Relaxed structures: Ta2VO6

In Ta2VO6, one V atom in 4 was replaced by Al, Sc or Ga. All runs used one cell of 36 atoms, in which the atoms and the lattice relaxed.

Al substituting for V in Ta2VO6 (P42/mnm), 1 in 4, spin-polarized, not the ground state, relaxed in r2SCAN:
{"group": "Immm", "cell": {"a": 6.69, "b": 6.718, "c": 18.187}, "sites": [["Al", "2a", 0, 0, 0], ["O", "4g", 0, 0.303, 0], ["O", "4h", 0, 0.3093, 0.5], ["O", "8l", 0, 0.2964, 0.1622], ["O", "8l", 0, 0.2984, 0.3382], ["O", "8m", 0.1899, 0, 0.2481], ["O", "8m", 0.1924, 0, 0.0793], ["O", "8m", 0.2029, 0, 0.4124], ["Ta", "4i", 0, 0, 0.1654], ["Ta", "4i", 0, 0, 0.335], ["Ta", "4j", 0, 0.5, 0.0848], ["Ta", "4j", 0, 0.5, 0.4162], ["V", "2c", 0, 0, 0.5], ["V", "4j", 0, 0.5, 0.2497]]}

Al substituting for V in Ta2VO6 (P42/mnm), 1 in 4, spin-polarized, not the ground state, relaxed in PBEsol:
{"group": "Immm", "cell": {"a": 6.674, "b": 6.715, "c": 17.88}, "sites": [["Al", "2a", 0, 0, 0], ["O", "4g", 0, 0.2998, 0], ["O", "4h", 0, 0.3031, 0.5], ["O", "8l", 0, 0.2963, 0.1651], ["O", "8l", 0, 0.2973, 0.3351], ["O", "8m", 0.1944, 0, 0.0798], ["O", "8m", 0.1996, 0, 0.2491], ["O", "8m", 0.2032, 0, 0.4161], ["Ta", "4i", 0, 0, 0.1676], ["Ta", "4i", 0, 0, 0.3349], ["Ta", "4j", 0, 0.5, 0.0849], ["Ta", "4j", 0, 0.5, 0.416], ["V", "2c", 0, 0, 0.5], ["V", "4j", 0, 0.5, 0.2496]]}

Sc substituting for V in Ta2VO6 (P42/mnm), 1 in 4, spin-polarized, not the ground state, relaxed in r2SCAN:
{"group": "Immm", "cell": {"a": 6.745, "b": 6.756, "c": 18.359}, "sites": [["O", "4g", 0, 0.3124, 0], ["O", "4h", 0, 0.3127, 0.5], ["O", "8l", 0, 0.2963, 0.1622], ["O", "8l", 0, 0.297, 0.3378], ["O", "8m", 0.189, 0, 0.2511], ["O", "8m", 0.1998, 0, 0.0883], ["O", "8m", 0.2036, 0, 0.4131], ["Sc", "2a", 0, 0, 0], ["Ta", "4i", 0, 0, 0.1696], ["Ta", "4i", 0, 0, 0.3371], ["Ta", "4j", 0, 0.5, 0.086], ["Ta", "4j", 0, 0.5, 0.4148], ["V", "2c", 0, 0, 0.5], ["V", "4j", 0, 0.5, 0.2499]]}

Sc substituting for V in Ta2VO6 (P42/mnm), 1 in 4, spin-polarized, not the ground state, relaxed in PBEsol:
{"group": "Immm", "cell": {"a": 6.73, "b": 6.75, "c": 18.05}, "sites": [["O", "4g", 0, 0.3107, 0], ["O", "4h", 0, 0.3081, 0.5], ["O", "8l", 0, 0.2963, 0.3347], ["O", "8l", 0, 0.2964, 0.1648], ["O", "8m", 0.1985, 0, 0.2521], ["O", "8m", 0.2019, 0, 0.0885], ["O", "8m", 0.2042, 0, 0.4166], ["Sc", "2a", 0, 0, 0], ["Ta", "4i", 0, 0, 0.1716], ["Ta", "4i", 0, 0, 0.3371], ["Ta", "4j", 0, 0.5, 0.0865], ["Ta", "4j", 0, 0.5, 0.4143], ["V", "2c", 0, 0, 0.5], ["V", "4j", 0, 0.5, 0.2503]]}

Ga substituting for V in Ta2VO6 (P42/mnm), 1 in 4, spin-polarized, not the ground state, relaxed in r2SCAN:
{"group": "Immm", "cell": {"a": 6.707, "b": 6.718, "c": 18.263}, "sites": [["Ga", "2a", 0, 0, 0], ["O", "4g", 0, 0.3018, 0], ["O", "4h", 0, 0.3102, 0.5], ["O", "8l", 0, 0.2966, 0.163], ["O", "8l", 0, 0.297, 0.3379], ["O", "8m", 0.1902, 0, 0.2501], ["O", "8m", 0.1977, 0, 0.0839], ["O", "8m", 0.2036, 0, 0.413], ["Ta", "4i", 0, 0, 0.1669], ["Ta", "4i", 0, 0, 0.3353], ["Ta", "4j", 0, 0.5, 0.084], ["Ta", "4j", 0, 0.5, 0.4157], ["V", "2c", 0, 0, 0.5], ["V", "4j", 0, 0.5, 0.2498]]}

Ga substituting for V in Ta2VO6 (P42/mnm), 1 in 4, spin-polarized, not the ground state, relaxed in PBEsol:
{"group": "Immm", "cell": {"a": 6.697, "b": 6.721, "c": 17.974}, "sites": [["Ga", "2a", 0, 0, 0], ["O", "4g", 0, 0.3028, 0], ["O", "4h", 0, 0.3059, 0.5], ["O", "8l", 0, 0.2966, 0.1652], ["O", "8l", 0, 0.2972, 0.3349], ["O", "8m", 0.1982, 0, 0.084], ["O", "8m", 0.1993, 0, 0.2505], ["O", "8m", 0.2034, 0, 0.4162], ["Ta", "4i", 0, 0, 0.1694], ["Ta", "4i", 0, 0, 0.3357], ["Ta", "4j", 0, 0.5, 0.085], ["Ta", "4j", 0, 0.5, 0.4152], ["V", "2c", 0, 0, 0.5], ["V", "4j", 0, 0.5, 0.2493]]}
